Relaxed structures: Zr3C2

Films of Zr3C2 with (0001) faces were cut to different thicknesses. Each has the bulk's composition, and bare surfaces. The in-plane lattice was held at the bulk's, and all atoms relaxed.

The (0001) surface of Zr3C2 (R-3c), 5.4 Å film, relaxed in PBEsol (VASP):
10
Lattice="5.7045 0 0 -2.8522 4.9402 0 0 0 18.1943" pbc="T T F"
Zr 0.805 1.647 7.799
Zr -1.829 3.419 7.799
Zr 1.023 4.814 7.799
C 2.852 1.647 8.357
C 0 0 9.097
C 0 3.293 9.097
C 2.852 1.647 9.837
Zr -0.805 1.647 10.395
Zr 1.829 3.419 10.395
Zr -1.023 4.814 10.395

The (0001) surface of Zr3C2 (R-3c), 8.0 Å film, relaxed in PBEsol (VASP):
15
Lattice="5.7045 0 0 -2.8522 4.9402 0 0 0 20.8707" pbc="T T F"
Zr 3.803 0 7.88
Zr 0.951 1.647 7.88
Zr -1.901 3.293 7.88
C 0 0 9.006
C 2.852 1.647 9.006
C 0 3.293 9.006
Zr 1.901 0 10.435
Zr -0.951 1.647 10.435
Zr 1.901 3.293 10.435
C 0 0 11.865
C 2.852 1.647 11.865
C 0 3.293 11.865
Zr 3.803 0 12.991
Zr 0.951 1.647 12.991
Zr -1.901 3.293 12.991

The (0001) surface of Zr3C2 (R-3c), 10.7 Å film, relaxed in PBEsol (VASP):
20
Lattice="5.7045 0 0 -2.8522 4.9402 0 0 0 23.547" pbc="T T F"
Zr 3.832 0 7.876
Zr 0.936 1.622 7.876
Zr -1.916 3.318 7.876
C 2.852 1.647 8.953
C 0 3.293 8.953
C 0 0 9.076
Zr 1.951 0 10.409
Zr -0.975 1.69 10.409
Zr 1.877 3.251 10.409
C 2.852 1.647 11.774
C 0 3.293 11.774
Zr 3.754 0 13.138
Zr 0.975 1.69 13.138
Zr -1.877 3.251 13.138
C 0 0 14.471
C 2.852 1.647 14.594
C 0 3.293 14.594
Zr 1.873 0 15.671
Zr -0.936 1.622 15.671
Zr 1.916 3.318 15.671
